Orthorhombic Ca3PClIBr from first principles

Ca3PClIBr was modelled from Ca3AsClBr2 (P4/mmm) by replacing As by P, then replacing 50% of the Br by I in an ordered pattern.

How was it computed?
HSE06: hybrid DFT (VASP), gave the structure
G0W0@PBE: many-body GW (VASP), at the HSE06 geometry
r2SCAN: meta-GGA DFT (VASP), relaxed for itself

Computing times, on virtual CPUs of a shared Intel Xeon server
Method | k-points | One run
HSE06 (VASP) | 3×3×3 | not given
r2SCAN (VASP) | 4×4×4 | not given
rSCAN (Quantum ESPRESSO) | 4×4×4 | 3.7 min on 4 CPUs
r2SCAN-L (VASP) | 4×4×4 | not given
r2SCANh (VASP) | 3×3×3 | not given
G0W0@PBE (VASP) | 3×3×3 | not given
QSGW (VASP) | 2×2×2 | not given
One run is the wall time to compute the 7-atom cell from scratch, at fixed geometry with those k-points, plus any analysis of its bands, orbitals and charges, which differs between methods. Semilocal runs correct the energies, forces and stresses of HSE06 (VASP) and r2SCANh (VASP) for a coarse k-mesh, and a single run's time leaves them out.

A machine-learned potential finds that this structure, once disturbed, distorts and gains at least 11 meV per atom. The G0W0@PBE gap is rough, as its basis and k-mesh aren't fully converged. Spin-orbit coupling is left out of the properties listed below, though the crystal holds I. The formation energy's elemental references include the Br2 molecule, the I2 molecule and orthorhombic P. The HSE06 k-mesh is coarse, which can put its gap about 0.05 eV off.

Where are the atoms?
The crystal is orthorhombic (Pmmm). Its primitive cell in fractional coordinates:
a, b, c = 5.744, 5.995, 6.088 Å; α, β, γ = 90°, 90°, 90°
Cl 0.5 0.5 0.5
Ca 0 0 0
Ca 0 0.5 0.5
Ca 0.5 0 0.5
P 0 0 0.5
I 0 0.5 0
Br 0.5 0 0

What does the calculation predict?
Property | Method and value
Band gap (eV) | HSE06 gives 2.32, G0W0@PBE gives 3.09, r2SCAN gives 1.78
Formation energy (eV/atom) | HSE06 gives −1.875, r2SCAN gives −2.025
Volume per atom (Å³) | HSE06 gives 29.95, r2SCAN gives 29.81
Bulk modulus (GPa) | HSE06 gives 37, r2SCAN gives 39

In HSE06 the gap is direct; the valence edge is mainly P p; the conduction edge is mainly Ca d. QSGW tends to overestimate gaps. The self-consistent QSGW in the program VASP gives a band gap of 3.58 eV.

What is known of its stability?
At 0 K, PBEsol in the program VASP finds it unstable, with imaginary vibration at the zone centre (down to 26i cm⁻¹).